Crystal record: WMo3Te7S (Pm)

WMo3Te7S was derived from WMo3Te8 (Pm; itself made from MoTe2 by substitution) by replacing 12.5% of the Te by S in an ordered pattern.

How was it computed?
The geometry is from PBE+D3(BJ) (VASP, 450 eV cutoff) under symmetry constraints.

Computing times, on virtual CPUs of a shared server
Method | k-points | One run
PBE+D3(BJ) (VASP) | 5×9×2 | 3.7 min on 2 CPUs
One run is the wall time to compute the 12-atom cell from scratch, at fixed geometry with those k-points, plus any analysis of its bands, orbitals and charges, which differs between methods.

The density of states is a broadened average over interpolated bands, and can be 20% or more from the value at the Fermi level itself. The formation energy's elemental references include the S8 molecule.

Where are the atoms?
The crystal is monoclinic (Pm). Its primitive cell in POSCAR format:
WMo3Te7S
1.0
6.1966 0 0.0943
0 3.421 0
-0.6964 0 13.3271
Mo S Te W
3 1 7 1
Direct
0.8229 0.5 0.9829
0.6625 0 0.4981
0.3041 0.5 0.5136
0.43 0.5 0.9082
0.6016 0 0.1068
0.925 0 0.8349
0.1044 0.5 0.142
0.4211 0 0.6637
0.5491 0.5 0.3494
0.9211 0.5 0.6114
0.0462 0 0.3953
0.2121 0 0.9937

What is known of its stability?
Its PBE+D3(BJ) energy of mixing from WMo3Te8 and WMo3S8 in the Pm structure is +27 meV/atom.

What does the calculation predict?
Property | PBE+D3(BJ)
Formation energy (eV/atom) | −0.255
Volume per atom (Å³) | 23.56
Density of states within 0.4 eV of E_F (states/eV per atom) | 0.34

It has no band gap in PBE+D3(BJ), and the states at the Fermi level are mainly Mo d and Te p.